Crystal record: Sb3N5 (Cmcm)

Sb3N5 was modelled from Ta3N5 (Cmcm) by replacing Ta by Sb.

The geometry is from PBEsol (VASP, 520 eV cutoff) under symmetry constraints. Single-point runs followed with mBJ (VASP). Values from the machine-learned potential SevenNet-l3i5 follow a separate relaxation.

Computing times, on virtual CPUs of a shared server
Method | k-points | One run
PBEsol (VASP) | 9×9×3 | 2.7 min on 4 CPUs
mBJ (VASP) | 9×9×3 | 3.4 min on 6 CPUs
SevenNet-l3i5 | n/a | 1 s on 1 CPU
One run is the wall time to compute the 16-atom cell from scratch, at fixed geometry with those k-points, plus any analysis of its bands, orbitals and charges, which differs between methods.

Orthorhombic, Cmcm (No. 63), with a = 4.013 Å, b = 10.570 Å, c = 10.370 Å
N 8f (0, 0.0496, 0.1129), 8f (0, 0.3026, 0.0741), 4c (0, 0.2402, 3/4)
Sb 4c (0, 0.1837, 1/4), 8f (0, 0.1362, 0.5641)

Sb has 6 N at 2.01 to 2.27 Å.

Property | Method and value
Band gap (eV) | PBEsol gives 0.31, mBJ gives 1.04
Formation energy (eV/atom) | PBEsol gives 0.494, SevenNet-l3i5 gives 0.621
Volume per atom (Å³) | PBEsol gives 13.75, SevenNet-l3i5 gives 14.10
Bulk modulus (GPa) | SevenNet-l3i5 gives 151
Harmonic-mean electron mass (m_e) | PBEsol gives 0.095, mBJ gives 0.133
Highest TO phonon at Γ (cm⁻¹) | SevenNet-l3i5 gives 824

In PBEsol the gap is indirect; the valence edge is mainly N p; the conduction edge is mainly Sb s and N s. In Quantum ESPRESSO, PBEsol gives a formation energy of 0.550 eV/atom. Local-orbital revPBE in the program SIESTA disagrees on the band gap, giving 0.00 eV.

At 0 K, local-orbital revPBE in the program SIESTA finds no imaginary vibration at the zone centre. In PBEsol it is unstable against its elements.